Monoclinic Nd6Ni2Si3 from first principles

The starting structure is Materials Project mp-1220745.

VASP relaxed the atoms and the lattice in PBE, with PBE PAW potentials (Si, Ni_pv, Nd_3), a 520 eV cutoff, Gaussian smearing of 0.1 eV and 3×6×3 k-points along the computed cell's own vectors. The spins are collinear and spin–orbit coupling is left out, so no moment has an orbital part. An atom's moment is the part within a sphere round it, so the atoms' moments needn't add up to the cell's.

Computing times, on virtual CPUs of a shared server
Method | k-points | Work | Runs | Total CPU time
PBE (VASP) | 3×6×3 | 1 cell of 22 atoms, relaxed | 7 | 17 h
A total includes any relaxation, mostly from another method's geometry, and further runs for band edges, spin states, other properties or references, whose cells and meshes can differ.

A machine-learned potential finds that the relaxed structure, once disturbed, distorts and gains about 8 meV per atom or more. The 4f electrons of Nd are frozen in the core, as in Nd³⁺, so no computed moment includes theirs. By Hund's rules the free ion has 3.27 μB, from spin and orbit together, and a crystal's field can lower that. The PBE formation energy is against the pure elements, each relaxed by the same method, and has no fitted corrections. In a test on known compounds, such values lay typically 0.05 eV per atom from measured enthalpies, and over 0.18 in one case of ten. It doesn't show whether the crystal is stable against other compounds.

Net spin moment of the 22-atom cell, without the 4f electrons of Nd: PBE gives 0.00 μB
Formation energy: PBE gives −0.486 eV/atom
Volume: PBE gives 24.50 Å³ per atom

In PBE the state given has no atom with a moment of 0.1 μB or more, and no gap or one of under 0.1 eV. Its spins started with sizes of 1.5 μB on Ni. The crystal was first relaxed from a start with parallel spins, and two other patterns of signs were then tried at that geometry. Both ended with much the same moments as the first. An order that wasn't tried may lie lower. The relaxation kept the symmetry of the atoms and their starting spins. Any distortions of under 0.02 Å were then averaged out.

The crystal is monoclinic, Pm (No. 6), with a = 11.676 Å, b = 4.488 Å, c = 11.745 Å, β = 118.9°. These and the sites are of the conventional cell, and the computed one has 22 atoms.

Element | Site | Position | Spin moment in PBE, without the 4f electrons of Nd (μB)
Si | 1b | 0.6668, 1/2, 0.3348 | 0.00
Si | 1a | 0.3334, 0, 0.6724 | 0.00
Si | 1a | 0.1580, 0, 0.4381 | 0.00
Si | 1b | 0.4399, 1/2, 0.2865 | 0.00
Si | 1b | 0.7200, 1/2, 0.1588 | 0.00
Si | 1b | 0.8428, 1/2, 0.5584 | 0.00
Ni | 2c | 0.9987, 0.2524, 0.9942 | 0.00
Ni | 1a | 0.5612, 0, 0.7322 | 0.00
Ni | 1a | 0.2884, 0, 0.8511 | 0.00
Nd | 1a | 0.2400, 0, 0.2193 | 0.00
Nd | 1a | 0.7764, 0, 0.0134 | 0.00
Nd | 1a | 0.9861, 0, 0.7599 | 0.00
Nd | 1b | 0.7527, 1/2, 0.7722 | 0.00
Nd | 1b | 0.2313, 1/2, 0.9796 | 0.00
Nd | 1b | 0.0176, 1/2, 0.2371 | 0.00
Nd | 1a | 0.8619, 0, 0.3754 | 0.00
Nd | 1a | 0.6197, 0, 0.4875 | 0.00
Nd | 1a | 0.5176, 0, 0.1396 | 0.00
Nd | 1b | 0.1305, 1/2, 0.6127 | 0.00
Nd | 1b | 0.3811, 1/2, 0.5190 | 0.00
Nd | 1b | 0.4772, 1/2, 0.8636 | 0.00